Relaxed structures: Cd3ZnTe4

In Cd3ZnTe4, a fraction x of the Cd atoms was replaced by Mg. Every composition used one cell of 8 atoms with 3 of these sites, and the atoms and the lattice relaxed.

Cd3ZnTe4 (Cm), relaxed in HSE06 (our DFT code):
{"group": "Cm", "cell": {"a": 16.927, "b": 4.554, "c": 7.905, "beta": 117.72}, "sites": [["Cd", "2a", 0.005, 0.5, 0.1705], ["Cd", "2a", 0.2491, 0.5, 0.0813], ["Cd", "2a", 0.4972, 0.5, 0.6643], ["Te", "2a", 0.1868, 0, 0.8408], ["Te", "2a", 0.1946, 0.5, 0.3735], ["Te", "2a", 0.4296, 0, 0.766], ["Te", "2a", 0.4376, 0.5, 0.2682], ["Zn", "2a", 0.25, 0, 0.5855]]}

Cd3ZnTe4 (Cm), relaxed in BEEF-vdW (VASP):
{"group": "Cm", "cell": {"a": 17.223, "b": 4.634, "c": 8.027, "beta": 117.64}, "sites": [["Cd", "2a", 0.0055, 0.5, 0.1716], ["Cd", "2a", 0.2484, 0.5, 0.0808], ["Cd", "2a", 0.497, 0.5, 0.6633], ["Te", "2a", 0.1866, 0, 0.8396], ["Te", "2a", 0.1949, 0.5, 0.3752], ["Te", "2a", 0.4296, 0, 0.7659], ["Te", "2a", 0.4369, 0.5, 0.2668], ["Zn", "2a", 0.2511, 0, 0.5867]]}

Cd3ZnTe4 (Cm), relaxed in PBEsol+D3 (GPAW):
{"group": "Cm", "cell": {"a": 16.489, "b": 4.451, "c": 7.703, "beta": 117.69}, "sites": [["Cd", "2a", 0.0064, 0.5, 0.1713], ["Cd", "2a", 0.2482, 0.5, 0.0807], ["Cd", "2a", 0.4965, 0.5, 0.663], ["Te", "2a", 0.1863, 0, 0.8406], ["Te", "2a", 0.1957, 0.5, 0.3758], ["Te", "2a", 0.4297, 0, 0.7663], ["Te", "2a", 0.4373, 0.5, 0.2663], ["Zn", "2a", 0.25, 0, 0.586]]}

Cd3ZnTe4 (Cm), relaxed in LDA (SIESTA):
{"group": "Cm", "cell": {"a": 16.412, "b": 4.439, "c": 7.694, "beta": 117.75}, "sites": [["Cd", "2a", 0.0062, 0.5, 0.1704], ["Cd", "2a", 0.2485, 0.5, 0.0807], ["Cd", "2a", 0.4963, 0.5, 0.6636], ["Te", "2a", 0.1865, 0, 0.8407], ["Te", "2a", 0.1963, 0.5, 0.3762], ["Te", "2a", 0.4291, 0, 0.766], ["Te", "2a", 0.438, 0.5, 0.2675], ["Zn", "2a", 0.2491, 0, 0.5849]]}

MgCd2ZnTe4 (Cm), relaxed in HSE06 (our DFT code):
{"group": "Cm", "cell": {"a": 16.867, "b": 4.538, "c": 7.874, "beta": 117.81}, "sites": [["Cd", "2a", 0.0043, 0.5, 0.1697], ["Cd", "2a", 0.2492, 0.5, 0.0803], ["Mg", "2a", 0.4968, 0.5, 0.6653], ["Te", "2a", 0.185, 0, 0.8379], ["Te", "2a", 0.1946, 0.5, 0.3731], ["Te", "2a", 0.4312, 0, 0.764], ["Te", "2a", 0.4382, 0.5, 0.2735], ["Zn", "2a", 0.2507, 0, 0.5861]]}

MgCd2ZnTe4 (Cm), relaxed in r2SCAN (our DFT code):
{"group": "Cm", "cell": {"a": 16.845, "b": 4.532, "c": 7.855, "beta": 117.74}, "sites": [["Cd", "2a", 0.0047, 0.5, 0.1693], ["Cd", "2a", 0.2493, 0.5, 0.0807], ["Mg", "2a", 0.4967, 0.5, 0.6653], ["Te", "2a", 0.1849, 0, 0.8373], ["Te", "2a", 0.1949, 0.5, 0.3747], ["Te", "2a", 0.4304, 0, 0.763], ["Te", "2a", 0.4383, 0.5, 0.2732], ["Zn", "2a", 0.2507, 0, 0.5866]]}

MgCd2ZnTe4 (Cm), relaxed in BEEF-vdW (VASP):
{"group": "Cm", "cell": {"a": 17.12, "b": 4.61, "c": 7.984, "beta": 117.67}, "sites": [["Cd", "2a", 0.0045, 0.5, 0.1699], ["Cd", "2a", 0.2487, 0.5, 0.0798], ["Mg", "2a", 0.4966, 0.5, 0.6644], ["Te", "2a", 0.1838, 0, 0.8362], ["Te", "2a", 0.195, 0.5, 0.3752], ["Te", "2a", 0.4318, 0, 0.7628], ["Te", "2a", 0.4379, 0.5, 0.2741], ["Zn", "2a", 0.2518, 0, 0.5878]]}

MgCd2ZnTe4 (Cm), relaxed in PBEsol+D3 (GPAW):
{"group": "Cm", "cell": {"a": 16.481, "b": 4.444, "c": 7.693, "beta": 117.71}, "sites": [["Cd", "2a", 0.0053, 0.5, 0.8404], ["Cd", "2a", 0.2495, 0.5, 0.4188], ["Mg", "2a", 0.4966, 0.5, 0.3266], ["Te", "2a", 0.1855, 0, 0.5324], ["Te", "2a", 0.1951, 0.5, 0.0171], ["Te", "2a", 0.4298, 0, 0.0952], ["Te", "2a", 0.4385, 0.5, 0.6051], ["Zn", "2a", 0.2497, 0, 0.9145]]}

MgCd2ZnTe4 (Cm), relaxed in LDA (SIESTA):
{"group": "Cm", "cell": {"a": 16.422, "b": 4.438, "c": 7.681, "beta": 117.67}, "sites": [["Cd", "2a", 0.2502, 0, 0.5852], ["Cd", "2a", 0.4974, 0, 0.16], ["Mg", "2a", 0.0007, 0, 0.6706], ["Te", "2a", 0.061, 0, 0.3948], ["Te", "2a", 0.0713, 0.5, 0.9026], ["Te", "2a", 0.3066, 0, 0.9864], ["Te", "2a", 0.3116, 0.5, 0.4655], ["Zn", "2a", 0.2512, 0.5, 0.085]]}

Mg2CdZnTe4 (Cm), relaxed in BEEF-vdW (VASP):
{"group": "Cm", "cell": {"a": 17.02, "b": 4.59, "c": 7.935, "beta": 117.69}, "sites": [["Cd", "2a", 0.4986, 0.5, 0.3324], ["Mg", "2a", 0.0032, 0.5, 0.8347], ["Mg", "2a", 0.25, 0.5, 0.4173], ["Te", "2a", 0.1901, 0, 0.5316], ["Te", "2a", 0.1917, 0.5, 0.0173], ["Te", "2a", 0.4301, 0, 0.0896], ["Te", "2a", 0.4366, 0.5, 0.6112], ["Zn", "2a", 0.2497, 0, 0.9159]]}

Mg3ZnTe4 (Cm), relaxed in HSE06 (our DFT code):
{"group": "Cm", "cell": {"a": 16.707, "b": 4.507, "c": 7.83, "beta": 117.88}, "sites": [["Mg", "2a", 0.0027, 0.5, 0.1692], ["Mg", "2a", 0.2495, 0.5, 0.0815], ["Mg", "2a", 0.4974, 0.5, 0.6636], ["Te", "2a", 0.1871, 0, 0.8442], ["Te", "2a", 0.1929, 0.5, 0.3687], ["Te", "2a", 0.4323, 0, 0.768], ["Te", "2a", 0.4378, 0.5, 0.2692], ["Zn", "2a", 0.2504, 0, 0.5855]]}

Mg3ZnTe4 (Cm), relaxed in r2SCAN (our DFT code):
{"group": "Cm", "cell": {"a": 16.699, "b": 4.503, "c": 7.816, "beta": 117.83}, "sites": [["Mg", "2a", 0.003, 0.5, 0.1694], ["Mg", "2a", 0.2497, 0.5, 0.0816], ["Mg", "2a", 0.4972, 0.5, 0.6633], ["Te", "2a", 0.187, 0, 0.8435], ["Te", "2a", 0.1933, 0.5, 0.3701], ["Te", "2a", 0.4316, 0, 0.7673], ["Te", "2a", 0.4378, 0.5, 0.2688], ["Zn", "2a", 0.2504, 0, 0.586]]}

Mg3ZnTe4 (Cm), relaxed in BEEF-vdW (VASP):
{"group": "Cm", "cell": {"a": 16.915, "b": 4.566, "c": 7.909, "beta": 117.83}, "sites": [["Mg", "2a", 0.0024, 0.5, 0.17], ["Mg", "2a", 0.2494, 0.5, 0.0811], ["Mg", "2a", 0.4975, 0.5, 0.6633], ["Te", "2a", 0.1869, 0, 0.845], ["Te", "2a", 0.1922, 0.5, 0.3671], ["Te", "2a", 0.4332, 0, 0.7687], ["Te", "2a", 0.4374, 0.5, 0.2688], ["Zn", "2a", 0.2511, 0, 0.586]]}

Mg3ZnTe4 (Cm), relaxed in PBEsol+D3 (GPAW):
{"group": "Cm", "cell": {"a": 16.405, "b": 4.436, "c": 7.708, "beta": 117.91}, "sites": [["Mg", "2a", 0.004, 0.5, 0.1703], ["Mg", "2a", 0.2484, 0.5, 0.0805], ["Mg", "2a", 0.4963, 0.5, 0.662], ["Te", "2a", 0.1868, 0, 0.842], ["Te", "2a", 0.1947, 0.5, 0.3729], ["Te", "2a", 0.4317, 0, 0.7683], ["Te", "2a", 0.4376, 0.5, 0.2677], ["Zn", "2a", 0.2505, 0, 0.5863]]}
